Computed properties of Au3NiSn4 (Pmma)

This crystal was built from Au3CuSn4 (Pmma; itself made from AuSn by substitution) by replacing Cu by Ni.

VASP relaxed the cell in PBEsol, with PBE PAW potentials (Ni, Sn_d, Au), a 500 eV cutoff, Gaussian smearing of 0.1 eV. A copy was also relaxed with the machine-learned potential MACE-MPA-0.

Computing times, on virtual CPUs of a shared server
Method | k-points | One run
PBEsol (VASP) | 6×7×2 | 2.1 min on 12 CPUs
MS2 (VASP) | 6×7×2 | 13 min on 16 CPUs
MACE-MPA-0 | n/a | under 1 s on 1 CPU
One run is the wall time to compute the 16-atom cell from scratch, at fixed geometry with those k-points, plus any analysis of its bands, orbitals and charges, which differs between methods.

The density of states is a broadened average over interpolated bands, and can be 20% or more from the value at the Fermi level itself. The properties listed below are for a state with no moment on Ni.

data_Au3NiSn4
_symmetry_space_group_name_H-M 'Pmma'
_symmetry_Int_Tables_number 51
_cell_length_a 5.473
_cell_length_b 4.094
_cell_length_c 14.945
_cell_angle_alpha 90
_cell_angle_beta 90
_cell_angle_gamma 90
loop_
_atom_site_label
_atom_site_fract_x
_atom_site_fract_y
_atom_site_fract_z
Ni1 0 0 0.5
Sn1 0.25 0.5 0.0952
Sn2 0.75 0 0.1675
Sn3 0.25 0 0.3565
Sn4 0.25 0.5 0.5644
Au1 0 0 0
Au2 0.0009 0.5 0.7369

At 0 K, MACE-MPA-0 finds no imaginary vibration in a supercell of 64 atoms.

Method | Formation energy (eV/atom) | Volume per atom (Å³) | Bulk modulus (GPa) | Density of states within 0.4 eV of E_F (states/eV per atom)
PBEsol | −0.220 | 20.93 | n/a | 0.38
MACE-MPA-0 | −0.181 | 22.28 | 80 | n/a

It has no band gap in PBEsol.